Relaxed structures: Al2AsPO8

Biaxial strain was applied to Al2AsPO8 in the (100) plane. Positive strain is tensile. Indices refer to the conventional cell of the ordered crystal (P222). The atoms and the rest of the lattice relaxed, so that the only stress is the imposed one.

Al2AsPO8 (P222), -0.8% biaxial strain in the (100) plane, relaxed in PBE+D3(BJ) (VASP):
{"group": "P222", "cell": {"a": 4.804, "b": 5.012, "c": 7.181}, "sites": [["Al", "1a", 0, 0, 0], ["Al", "1g", 0, 0.5, 0.5], ["As", "1d", 0, 0, 0.5], ["O", "4u", 0.1863, 0.2402, 0.3769], ["O", "4u", 0.2855, 0.1747, 0.8886], ["P", "1b", 0.5, 0, 0]]}

Al2AsPO8 (P222), -1.6% biaxial strain in the (100) plane, relaxed in PBE+D3(BJ) (VASP):
{"group": "P222", "cell": {"a": 4.807, "b": 4.971, "c": 7.123}, "sites": [["Al", "1a", 0, 0, 0], ["Al", "1g", 0, 0.5, 0.5], ["As", "1d", 0, 0, 0.5], ["O", "4u", 0.1871, 0.2406, 0.3757], ["O", "4u", 0.2856, 0.1766, 0.8881], ["P", "1b", 0.5, 0, 0]]}

Al2AsPO8 (P222), -2.4% biaxial strain in the (100) plane, relaxed in PBE+D3(BJ) (VASP):
{"group": "P222", "cell": {"a": 4.81, "b": 4.931, "c": 7.065}, "sites": [["Al", "1a", 0, 0, 0], ["Al", "1g", 0, 0.5, 0.5], ["As", "1d", 0, 0, 0.5], ["O", "4u", 0.1879, 0.241, 0.3746], ["O", "4u", 0.2856, 0.1785, 0.8877], ["P", "1b", 0.5, 0, 0]]}

Al2AsPO8 (P222), -2.4% biaxial strain in the (100) plane, other dimensions held, relaxed in PBE+D3(BJ) (VASP):
{"group": "P222", "cell": {"a": 4.802, "b": 4.931, "c": 7.065}, "sites": [["Al", "1a", 0, 0, 0], ["Al", "1g", 0, 0.5, 0.5], ["As", "1d", 0, 0, 0.5], ["O", "4u", 0.1883, 0.241, 0.3746], ["O", "4u", 0.2855, 0.1786, 0.8876], ["P", "1b", 0.5, 0, 0]]}
